Relaxed structures: GeSc2Te4

In GeSc2Te4, a fraction x of the Sc atoms was replaced by Bi. Every composition used one cell of 7 atoms with 2 of these sites, and the atoms and the lattice relaxed.

GeScBiTe4 (I-4m2), unstable to distortion according to a learned potential, relaxed in PBEsol (our DFT code):
{"group": "I-4m2", "cell": {"a": 5.996, "c": 11.923}, "sites": [["Bi", "2b", 0, 0, 0.5], ["Ge", "2a", 0, 0, 0], ["Sc", "2d", 0, 0.5, 0.75], ["Te", "4e", 0, 0, 0.2414], ["Te", "4f", 0, 0.5, 0.506]]}

GeScBiTe4 (I-4m2), unstable to distortion according to a learned potential, relaxed in LDA (GPAW):
{"group": "I-4m2", "cell": {"a": 5.932, "c": 11.807}, "sites": [["Bi", "2b", 0, 0, 0.5], ["Ge", "2a", 0, 0, 0], ["Sc", "2d", 0, 0.5, 0.75], ["Te", "4e", 0, 0, 0.2411], ["Te", "4f", 0, 0.5, 0.5058]]}

GeScBiTe4 (I-4m2), unstable to distortion according to a learned potential, relaxed in r2SCAN+SOC (our DFT code):
{"group": "I-4m2", "cell": {"a": 6.075, "c": 12.107}, "sites": [["Bi", "2b", 0, 0, 0.5], ["Ge", "2a", 0, 0, 0], ["Sc", "2d", 0, 0.5, 0.75], ["Te", "4e", 0, 0, 0.2408], ["Te", "4f", 0, 0.5, 0.5084]]}
